Relaxed structures: ZnTe

Biaxial strain was applied to ZnTe in the (0001) plane. Positive strain is tensile. The atoms and the rest of the lattice relaxed, so that the only stress is the imposed one.

ZnTe (P63mc), -1.2% biaxial strain in the (0001) plane, relaxed in r2SCAN (VASP):
{"group": "P6_3mc", "cell": {"a": 4.261, "c": 7.145}, "sites": [["Te", "2b", "1/3", "2/3", 0.3776], ["Zn", "2b", "1/3", "2/3", 0.0074]]}

ZnTe (P63mc), -1.2% biaxial strain in the (0001) plane, relaxed in LDA (GPAW):
{"group": "P6_3mc", "cell": {"a": 4.164, "c": 6.989}, "sites": [["Te", "2b", "1/3", "2/3", 0.3775], ["Zn", "2b", "1/3", "2/3", 0.0075]]}

ZnTe (P63mc), +1.2% biaxial strain in the (0001) plane, relaxed in r2SCAN (VASP):
{"group": "P6_3mc", "cell": {"a": 4.365, "c": 7.054}, "sites": [["Te", "2b", "1/3", "2/3", 0.3808], ["Zn", "2b", "1/3", "2/3", 0.0042]]}

ZnTe (P63mc), +1.2% biaxial strain in the (0001) plane, relaxed in PBEsol (Quantum ESPRESSO):
{"group": "P6_3mc", "cell": {"a": 4.331, "c": 6.999}, "sites": [["Te", "2b", "1/3", "2/3", 0.3808], ["Zn", "2b", "1/3", "2/3", 0.0042]]}

ZnTe (P63mc), +1.2% biaxial strain in the (0001) plane, relaxed in LDA (GPAW):
{"group": "P6_3mc", "cell": {"a": 4.265, "c": 6.9}, "sites": [["Te", "2b", "1/3", "2/3", 0.3807], ["Zn", "2b", "1/3", "2/3", 0.0043]]}

ZnTe (P63mc), +2.4% biaxial strain in the (0001) plane, relaxed in r2SCAN (VASP):
{"group": "P6_3mc", "cell": {"a": 4.416, "c": 7.016}, "sites": [["Te", "2b", "1/3", "2/3", 0.3819], ["Zn", "2b", "1/3", "2/3", 0.0031]]}

ZnTe (P63mc), +2.4% biaxial strain in the (0001) plane, relaxed in PBEsol (Quantum ESPRESSO):
{"group": "P6_3mc", "cell": {"a": 4.382, "c": 6.954}, "sites": [["Te", "2b", "1/3", "2/3", 0.3823], ["Zn", "2b", "1/3", "2/3", 0.0027]]}

ZnTe (P63mc), +2.4% biaxial strain in the (0001) plane, relaxed in LDA (GPAW):
{"group": "P6_3mc", "cell": {"a": 4.316, "c": 6.858}, "sites": [["Te", "2b", "1/3", "2/3", 0.3822], ["Zn", "2b", "1/3", "2/3", 0.0028]]}

ZnTe (P63mc), +2.4% biaxial strain in the (0001) plane, other dimensions held, relaxed in r2SCAN (VASP):
{"group": "P6_3mc", "cell": {"a": 4.416, "c": 7.096}, "sites": [["Te", "2b", "1/3", "2/3", 0.3812], ["Zn", "2b", "1/3", "2/3", 0.0038]]}

ZnTe (P63mc), +2.4% biaxial strain in the (0001) plane, other dimensions held, relaxed in PBEsol (Quantum ESPRESSO):
{"group": "P6_3mc", "cell": {"a": 4.382, "c": 7.045}, "sites": [["Te", "2b", "1/3", "2/3", 0.3812], ["Zn", "2b", "1/3", "2/3", 0.0038]]}

ZnTe (P63mc), +2.4% biaxial strain in the (0001) plane, other dimensions held, relaxed in LDA (GPAW):
{"group": "P6_3mc", "cell": {"a": 4.316, "c": 6.944}, "sites": [["Te", "2b", "1/3", "2/3", 0.3811], ["Zn", "2b", "1/3", "2/3", 0.0039]]}
